Crystal record: LiBaAs (P63/mmc)

LiBaAs was derived from LiBaSb (P63/mmc) by replacing Sb by As.

We optimised the atoms and lattice with plane-wave PBEsol in VASP, keeping the symmetry. We then ran G0W0@PBE (VASP) on the result. For comparison we relaxed it with the machine-learned potential PET-OMAD-S.

Computing times, on virtual CPUs of a shared Intel Xeon server
Method | k-points | One run
PBEsol (VASP) | 6×6×3 | not given
MS2 (VASP) | 6×6×3 | not given
HSE06@PBE (GPAW) | 3×3×2 | 25 s on 2 CPUs
G0W0@PBE (VASP) | 3×3×1 | not given
PET-OMAD-S | n/a | under 1 s on 1 CPU
One run is the wall time to compute the 6-atom cell from scratch, at fixed geometry with those k-points, plus any analysis of its bands, orbitals and charges, which differs between methods.

The G0W0@PBE k-mesh misses a band edge, which was reached by a step of 0.21 eV along the PBEsol bands. The thermal expansion is from quasi-harmonic theory to first order, for the perfect crystal. Against 85 measured crystals, PBEsol's mean coefficient was typically 8% off in insulators and 12% in metals, mostly too low, and one time in ten a quarter off or more. The phonons were computed in supercells, with k-meshes of their own. The learned potential's expansion is only a rough guide: typically 10% off PBEsol's, and at times a third or more.

{"space_group": "P63/mmc (No. 194)", "abc_angstrom": [4.592, 4.592, 8.657], "angles": [90, 90, 120], "sites": [["Li", "2c", 0.3333, 0.6667, 0.25], ["As", "2d", 0.6667, 0.3333, 0.25], ["Ba", "2a", 0, 0, 0]]}

Property | Method and value
Band gap (eV) | PBEsol gives 0.80, G0W0@PBE gives 1.34
Formation energy (eV/atom) | PBEsol gives −1.004, PET-OMAD-S gives −0.981
Volume per atom (Å³) | PBEsol gives 26.35, PET-OMAD-S gives 26.46
Mean linear thermal expansion coefficient at 300 K (10⁻⁶/K) | PBEsol gives 14.8, PET-OMAD-S gives 15.7

In PBEsol the gap is nearly direct; the valence edge is mainly As p; the conduction edge is mainly Ba d.

At 0 K, PBEsol finds no imaginary vibration at the zone centre.